Nb4Ru4CN3 (I4mm)

Nb4Ru4CN3 was built from NbCrN (P4/nmm) by replacing Cr by Ru, then replacing 25% of the N by C in an ordered pattern.

Method
r2SCAN: meta-GGA DFT (our DFT code), gave the structure
PBEsol: plane-wave DFT (our DFT code), relaxed for itself
PET-OMat-S: machine-learned potential, relaxed for itself
GAM: plane-wave DFT (VASP), relaxed for itself

Computing times, on virtual CPUs of a shared AMD EPYC server
Method | k-points | One run
r2SCAN (our DFT code) | 7×7×7 | 88 s on 1 CPU
PBEsol (our DFT code) | 7×7×7 | 51 s on 1 CPU
GAM (VASP) | 7×7×7 | not given
r2SCAN+SOC (our DFT code) | 7×7×7 | 1.9 min on 2 CPUs
PET-OMat-S | n/a | under 1 s on 1 CPU
One run is the wall time to compute the 12-atom cell from scratch, at fixed geometry with those k-points, plus any analysis of its bands, orbitals and charges, which differs between methods.

The formation energy's elemental references include diamond-cubic C. GAM is a nonseparable gradient functional of the Minnesota family, made for molecules, including those with transition metals. The density of states is a broadened average over interpolated bands, and can be 20% or more from the value at the Fermi level itself.

Properties
Property | r2SCAN | PBEsol | PET-OMat-S | GAM
Formation energy (eV/atom) | −0.614 | −0.601 | −0.476 | −0.139
Volume per atom (Å³) | 12.04 | 11.83 | 12.30 | 12.12
Bulk modulus (GPa) | 298 | 307 | 277 | n/a
Density of states within 0.4 eV of E_F (states/eV per atom) | 0.60 | 0.68 | n/a | 0.71
Shear modulus (GPa) | 164 | 165 | 140 | n/a
Debye temperature from elasticity (K) | 599 | 600 | 556 | n/a

It has no band gap in r2SCAN, and the states at the Fermi level are mainly Ru d and Nb d.

Stability
At 0 K, PBEsol finds no imaginary vibration at the zone centre.

Structure
The crystal is tetragonal (I4mm). Its primitive cell in POSCAR format:
Nb4Ru4CN3
1.0
-3.0386 3.0386 0
-3.0386 -3.0386 0
3.0386 0 7.825
C N Ru Nb
1 3 4 4
Direct
0.9356 0.9356 0.3713
0.4378 0.4378 0.3756
0.5637 0.0637 0.6273
0.0637 0.5637 0.6273
0.8051 0.8051 0.1102
0.3061 0.3061 0.1121
0.6946 0.1946 0.8893
0.1946 0.6946 0.8893
0.0779 0.0779 0.6558
0.5828 0.5828 0.6655
0.4191 0.9191 0.3382
0.9191 0.4191 0.3382